Relaxed structures: Ca4Zn3In

Films of Ca4Zn3In with (100) faces were cut to different thicknesses. Each has the bulk's composition, and bare surfaces. Indices refer to the conventional cell of the ordered crystal (I4/mmm). On the cubic axes of the simpler crystal in which Zn and In aren't told apart, (100) is of the type {110}. The in-plane lattice was held at the bulk's, and all atoms relaxed.

Ca4Zn3In (I4/mmm), relaxed in r2SCAN+D3(BJ)-ATM:
{"group": "I4/mmm", "cell": {"a": 5.229, "c": 14.609}, "sites": [["Ca", "8g", 0, 0.5, 0.1284], ["In", "2b", 0, 0, 0.5], ["Zn", "2a", 0, 0, 0], ["Zn", "4e", 0, 0, 0.2506]]}

The (100) surface of Ca4Zn3In (I4/mmm), 5.2 Å film, relaxed in r2SCAN:
16
Lattice="14.6912 0 0 0 5.267 0 0 0 15.601" pbc="T T F"
Ca 5.518 0 6.325
Ca 9.174 0 6.325
Ca 1.851 0 6.378
Ca 12.84 0 6.378
In 0 2.633 6.642
Zn 7.346 2.633 6.787
Zn 3.665 2.633 6.887
Zn 11.026 2.633 6.887
Zn 3.681 0 8.714
Zn 11.011 0 8.714
Zn 0 0 8.814
In 7.346 0 8.959
Ca 5.494 2.633 9.223
Ca 9.197 2.633 9.223
Ca 1.828 2.633 9.276
Ca 12.863 2.633 9.276

The (100) surface of Ca4Zn3In (I4/mmm), 5.2 Å film, relaxed in PBEsol:
16
Lattice="14.5487 0 0 0 5.2015 0 0 0 15.601" pbc="T T F"
Ca 5.464 0 6.326
Ca 9.085 0 6.326
Ca 1.838 0 6.365
Ca 12.711 0 6.365
In 0 2.601 6.675
Zn 7.274 2.601 6.838
Zn 3.627 2.601 6.914
Zn 10.922 2.601 6.914
Zn 3.647 0 8.687
Zn 10.901 0 8.687
Zn 0 0 8.763
In 7.274 0 8.926
Ca 5.436 2.601 9.237
Ca 9.112 2.601 9.237
Ca 1.81 2.601 9.275
Ca 12.738 2.601 9.275

The (100) surface of Ca4Zn3In (I4/mmm), 5.2 Å film, relaxed in r2SCAN+D3(BJ)-ATM:
16
Lattice="14.6068 0 0 0 5.2289 0 0 0 15.601" pbc="T T F"
Ca 1.846 0 6.349
Ca 5.487 0 6.308
Ca 9.119 0 6.308
Ca 12.761 0 6.349
In 0 2.614 6.662
Zn 7.303 2.614 6.818
Zn 3.644 2.614 6.909
Zn 10.963 2.614 6.909
Zn 3.659 0 8.692
Zn 10.947 0 8.692
Zn 0 0 8.783
In 7.303 0 8.939
Ca 1.816 2.614 9.293
Ca 5.458 2.614 9.252
Ca 9.149 2.614 9.252
Ca 12.791 2.614 9.293

The (100) surface of Ca4Zn3In (I4/mmm), 7.8 Å film, relaxed in r2SCAN:
24
Lattice="14.6912 0 0 0 5.267 0 0 0 18.2021" pbc="T T F"
Ca 1.828 0 6.42
Ca 5.464 0 6.439
Ca 9.227 0 6.439
Ca 12.863 0 6.42
In 0 2.633 6.351
Zn 3.604 2.633 6.667
Zn 7.346 2.633 6.703
Zn 11.087 2.633 6.667
Zn 0 0 9.101
Zn 3.615 0 9.101
In 7.346 0 9.101
Zn 11.076 0 9.101
Ca 1.789 2.633 9.101
Ca 5.401 2.633 9.101
Ca 9.29 2.633 9.101
Ca 12.902 2.633 9.101
Zn 3.604 2.633 11.535
Zn 7.346 2.633 11.499
Zn 11.087 2.633 11.535
Ca 1.828 0 11.782
Ca 5.464 0 11.763
Ca 9.227 0 11.763
Ca 12.863 0 11.782
In 0 2.633 11.852

The (100) surface of Ca4Zn3In (I4/mmm), 7.8 Å film, relaxed in PBEsol:
24
Lattice="14.5487 0 0 0 5.2015 0 0 0 18.2021" pbc="T T F"
Ca 1.822 0 6.443
Ca 12.727 0 6.443
In 0 2.601 6.399
Ca 5.414 0 6.458
Ca 9.135 0 6.458
Zn 3.567 2.601 6.696
Zn 10.981 2.601 6.696
Zn 7.274 2.601 6.753
Zn 0 0 9.101
Zn 3.593 0 9.101
In 7.274 0 9.101
Zn 10.956 0 9.101
Ca 1.78 2.601 9.101
Ca 5.346 2.601 9.101
Ca 9.203 2.601 9.101
Ca 12.769 2.601 9.101
Zn 7.274 2.601 11.449
Zn 3.567 2.601 11.506
Zn 10.981 2.601 11.506
Ca 5.414 0 11.745
Ca 9.135 0 11.745
Ca 1.822 0 11.759
Ca 12.727 0 11.759
In 0 2.601 11.803

The (100) surface of Ca4Zn3In (I4/mmm), 7.8 Å film, relaxed in r2SCAN+D3(BJ)-ATM:
24
Lattice="14.6068 0 0 0 5.2289 0 0 0 18.2021" pbc="T T F"
Ca 1.823 0 6.426
Ca 5.434 0 6.438
Ca 9.172 0 6.438
Ca 12.783 0 6.426
In 0 2.614 6.362
Zn 3.585 2.614 6.679
Zn 7.303 2.614 6.72
Zn 11.022 2.614 6.679
Zn 0 0 9.101
Zn 3.596 0 9.101
In 7.303 0 9.101
Zn 11.011 0 9.101
Ca 1.779 2.614 9.101
Ca 5.367 2.614 9.101
Ca 9.24 2.614 9.101
Ca 12.828 2.614 9.101
Zn 3.585 2.614 11.523
Zn 7.303 2.614 11.482
Zn 11.022 2.614 11.523
Ca 1.823 0 11.776
Ca 5.434 0 11.764
Ca 9.172 0 11.764
Ca 12.783 0 11.776
In 0 2.614 11.84

The (100) surface of Ca4Zn3In (I4/mmm), 10.4 Å film, relaxed in r2SCAN:
32
Lattice="14.6912 0 0 0 5.267 0 0 0 20.8031" pbc="T T F"
Ca 5.482 0 6.31
Ca 9.21 0 6.31
Ca 1.843 0 6.369
Ca 12.848 0 6.369
In 0 2.633 6.514
Zn 7.346 2.633 6.694
Zn 3.631 2.633 6.752
Zn 11.061 2.633 6.752
Zn 3.672 0 8.826
Zn 11.019 0 8.826
Zn 0 0 8.862
In 7.346 0 8.86
Ca 1.838 2.633 9.171
Ca 5.451 2.633 9.155
Ca 9.24 2.633 9.155
Ca 12.853 2.633 9.171
Ca 1.894 0 11.649
Ca 5.508 0 11.633
Ca 9.184 0 11.633
Ca 12.797 0 11.649
In 0 2.633 11.943
Zn 7.346 2.633 11.941
Zn 3.674 2.633 11.977
Zn 11.017 2.633 11.977
Zn 0 0 14.11
Zn 3.715 0 14.051
Zn 10.976 0 14.051
In 7.346 0 14.289
Ca 5.503 2.633 14.434
Ca 9.189 2.633 14.434
Ca 1.864 2.633 14.493
Ca 12.827 2.633 14.493

The (100) surface of Ca4Zn3In (I4/mmm), 10.4 Å film, relaxed in PBEsol:
32
Lattice="14.5487 0 0 0 5.2015 0 0 0 20.8031" pbc="T T F"
Ca 5.434 0 6.344
Ca 9.115 0 6.344
Ca 1.833 0 6.393
Ca 12.715 0 6.393
In 0 2.601 6.567
Zn 3.602 2.601 6.799
Zn 7.274 2.601 6.77
Zn 10.947 2.601 6.799
Zn 3.647 0 8.834
Zn 10.902 0 8.834
Zn 0 0 8.865
In 7.274 0 8.884
Ca 1.825 2.601 9.182
Ca 5.396 2.601 9.181
Ca 9.152 2.601 9.181
Ca 12.724 2.601 9.182
Ca 1.878 0 11.622
Ca 5.45 0 11.621
Ca 9.099 0 11.621
Ca 12.671 0 11.622
In 0 2.601 11.919
Zn 7.274 2.601 11.938
Zn 3.628 2.601 11.969
Zn 10.921 2.601 11.969
Zn 0 0 14.033
Zn 3.673 0 14.004
Zn 10.876 0 14.004
In 7.274 0 14.236
Ca 5.441 2.601 14.41
Ca 9.108 2.601 14.41
Ca 1.84 2.601 14.459
Ca 12.708 2.601 14.459

The (100) surface of Ca4Zn3In (I4/mmm), 10.4 Å film, relaxed in r2SCAN+D3(BJ)-ATM:
32
Lattice="14.6068 0 0 0 5.2289 0 0 0 20.8031" pbc="T T F"
Ca 5.452 0 6.312
Ca 9.155 0 6.312
Ca 1.839 0 6.368
Ca 12.768 0 6.368
In 0 2.614 6.538
Zn 7.303 2.614 6.727
Zn 3.618 2.614 6.778
Zn 10.989 2.614 6.778
Zn 3.654 0 8.823
Zn 10.952 0 8.823
Zn 0 0 8.852
In 7.303 0 8.858
Ca 1.83 2.614 9.182
Ca 5.418 2.614 9.178
Ca 9.189 2.614 9.178
Ca 12.777 2.614 9.182
Ca 1.886 0 11.625
Ca 5.474 0 11.621
Ca 9.133 0 11.621
Ca 12.721 0 11.625
In 0 2.614 11.945
Zn 3.649 2.614 11.981
Zn 7.303 2.614 11.951
Zn 10.958 2.614 11.981
Zn 3.685 0 14.026
Zn 10.921 0 14.026
Zn 0 0 14.076
In 7.303 0 14.265
Ca 5.464 2.614 14.435
Ca 9.143 2.614 14.435
Ca 1.851 2.614 14.491
Ca 12.755 2.614 14.491

The (100) surface of Ca4Zn3In (I4/mmm), 13.0 Å film, relaxed in r2SCAN:
40
Lattice="14.6912 0 0 0 5.267 0 0 0 23.4042" pbc="T T F"
Ca 1.841 0 6.382
Ca 5.473 0 6.407
Ca 9.218 0 6.407
Ca 12.85 0 6.382
In 0 2.633 6.395
Zn 3.655 2.633 6.685
Zn 7.346 2.633 6.71
Zn 11.037 2.633 6.685
Zn 0 0 8.959
Zn 3.636 0 8.957
In 7.346 0 9.012
Zn 11.055 0 8.957
Ca 1.836 2.633 9.077
Ca 5.423 2.633 9.135
Ca 9.268 2.633 9.135
Ca 12.856 2.633 9.077
Ca 1.869 0 11.702
Ca 5.439 0 11.702
Ca 9.253 0 11.702
Ca 12.823 0 11.702
In 0 2.633 11.702
Zn 3.613 2.633 11.702
Zn 7.346 2.633 11.702
Zn 11.078 2.633 11.702
Ca 1.836 2.633 14.327
Ca 5.423 2.633 14.269
Ca 9.268 2.633 14.269
Ca 12.856 2.633 14.327
Zn 0 0 14.446
Zn 3.636 0 14.447
In 7.346 0 14.392
Zn 11.055 0 14.447
Zn 3.655 2.633 16.719
Zn 7.346 2.633 16.694
Zn 11.037 2.633 16.719
Ca 1.841 0 17.022
Ca 5.473 0 16.997
Ca 9.218 0 16.997
Ca 12.85 0 17.022
In 0 2.633 17.009

The (100) surface of Ca4Zn3In (I4/mmm), 13.0 Å film, relaxed in PBEsol:
40
Lattice="14.5487 0 0 0 5.2015 0 0 0 23.4042" pbc="T T F"
Ca 1.833 0 6.433
Ca 12.716 0 6.433
Ca 5.425 0 6.456
Ca 9.124 0 6.456
In 0 2.601 6.482
Zn 3.621 2.601 6.751
Zn 7.274 2.601 6.799
Zn 10.928 2.601 6.751
Zn 0 0 8.983
Zn 3.615 0 8.984
In 7.274 0 9.044
Zn 10.933 0 8.984
Ca 1.826 2.601 9.114
Ca 12.723 2.601 9.114
Ca 5.371 2.601 9.174
Ca 9.178 2.601 9.174
Ca 1.856 0 11.702
Ca 5.386 0 11.702
Ca 9.163 0 11.702
Ca 12.693 0 11.702
In 0 2.601 11.702
Zn 3.575 2.601 11.702
Zn 7.274 2.601 11.702
Zn 10.974 2.601 11.702
Ca 5.371 2.601 14.231
Ca 9.178 2.601 14.231
Ca 1.826 2.601 14.29
Ca 12.723 2.601 14.29
Zn 0 0 14.421
Zn 3.615 0 14.42
In 7.274 0 14.36
Zn 10.933 0 14.42
Zn 7.274 2.601 16.605
Zn 3.621 2.601 16.653
Zn 10.928 2.601 16.653
Ca 5.425 0 16.948
Ca 9.124 0 16.948
In 0 2.601 16.922
Ca 1.833 0 16.971
Ca 12.716 0 16.971

The (100) surface of Ca4Zn3In (I4/mmm), 13.0 Å film, relaxed in r2SCAN+D3(BJ)-ATM:
40
Lattice="14.6068 0 0 0 5.2289 0 0 0 23.4042" pbc="T T F"
Ca 1.837 0 6.4
Ca 5.444 0 6.42
Ca 9.163 0 6.42
Ca 12.77 0 6.4
In 0 2.614 6.428
Zn 3.637 2.614 6.714
Zn 7.303 2.614 6.746
Zn 10.969 2.614 6.714
Zn 0 0 8.973
Zn 3.62 0 8.97
In 7.303 0 9.022
Zn 10.987 0 8.97
Ca 1.828 2.614 9.095
Ca 12.779 2.614 9.095
Ca 5.39 2.614 9.155
Ca 9.217 2.614 9.155
Ca 1.861 0 11.702
Ca 5.406 0 11.702
Ca 9.2 0 11.702
Ca 12.745 0 11.702
In 0 2.614 11.702
Zn 3.591 2.614 11.702
Zn 7.303 2.614 11.702
Zn 11.016 2.614 11.702
Ca 5.39 2.614 14.249
Ca 9.217 2.614 14.249
Ca 1.828 2.614 14.309
Ca 12.779 2.614 14.309
Zn 0 0 14.431
Zn 3.62 0 14.434
In 7.303 0 14.382
Zn 10.987 0 14.434
Zn 3.637 2.614 16.691
Zn 7.303 2.614 16.658
Zn 10.969 2.614 16.691
Ca 1.837 0 17.004
Ca 5.444 0 16.984
Ca 9.163 0 16.984
Ca 12.77 0 17.004
In 0 2.614 16.976
